Relaxed structures: Li4MoFe3P4

Biaxial strain was applied to Li4MoFe3P4 in the (100) plane. Positive strain is tensile. Indices refer to the conventional cell of the ordered crystal (Amm2). On the tetragonal axes of the simpler crystal in which Fe and Mo aren't told apart, (100) is of the type {100}. The atoms and the rest of the lattice relaxed, so that the only stress is the imposed one.

Li4MoFe3P4 (Amm2), -1% biaxial strain in the (100) plane, spin-polarized, relaxed in PBE (VASP):
{"group": "Amm2", "cell": {"a": 3.705, "b": 7.424, "c": 12.151}, "sites": [["Fe", "2a", 0, 0, 0.9963], ["Fe", "4e", 0.5, 0.2441, 0.0005], ["Li", "2b", 0.5, 0, 0.171], ["Li", "2b", 0.5, 0, 0.682], ["Li", "4d", 0, 0.2477, 0.8237], ["Mo", "2a", 0, 0, 0.5035], ["P", "2b", 0.5, 0, 0.3791], ["P", "2b", 0.5, 0, 0.894], ["P", "4d", 0, 0.2346, 0.1128]]}

Li4MoFe3P4 (Amm2), -2% biaxial strain in the (100) plane, spin-polarized, relaxed in PBE (VASP):
{"group": "Amm2", "cell": {"a": 3.731, "b": 7.349, "c": 12.028}, "sites": [["Fe", "2a", 0, 0, 0.9956], ["Fe", "4e", 0.5, 0.244, 0.0011], ["Li", "2b", 0.5, 0, 0.171], ["Li", "2b", 0.5, 0, 0.6816], ["Li", "4d", 0, 0.2469, 0.8236], ["Mo", "2a", 0, 0, 0.5028], ["P", "2b", 0.5, 0, 0.3786], ["P", "2b", 0.5, 0, 0.8928], ["P", "4d", 0, 0.2343, 0.114]]}

Li4MoFe3P4 (Amm2), -3% biaxial strain in the (100) plane, spin-polarized, relaxed in PBE (VASP):
{"group": "Amm2", "cell": {"a": 3.758, "b": 7.274, "c": 11.906}, "sites": [["Fe", "2a", 0, 0, 0.995], ["Fe", "4e", 0.5, 0.2441, 0.0018], ["Li", "2b", 0.5, 0, 0.1709], ["Li", "2b", 0.5, 0, 0.681], ["Li", "4d", 0, 0.2459, 0.8236], ["Mo", "2a", 0, 0, 0.502], ["P", "2b", 0.5, 0, 0.3782], ["P", "2b", 0.5, 0, 0.892], ["P", "4d", 0, 0.2342, 0.1151]]}

Li4MoFe3P4 (Amm2), -3% biaxial strain in the (100) plane, other dimensions held, spin-polarized, relaxed in PBE (VASP):
{"group": "Amm2", "cell": {"a": 3.678, "b": 7.274, "c": 11.906}, "sites": [["Fe", "2a", 0, 0, 0.9957], ["Fe", "4e", 0.5, 0.2439, 0.001], ["Li", "2b", 0.5, 0, 0.1706], ["Li", "2b", 0.5, 0, 0.6815], ["Li", "4d", 0, 0.2462, 0.8238], ["Mo", "2a", 0, 0, 0.503], ["P", "2b", 0.5, 0, 0.3761], ["P", "2b", 0.5, 0, 0.8907], ["P", "4d", 0, 0.2341, 0.1163]]}
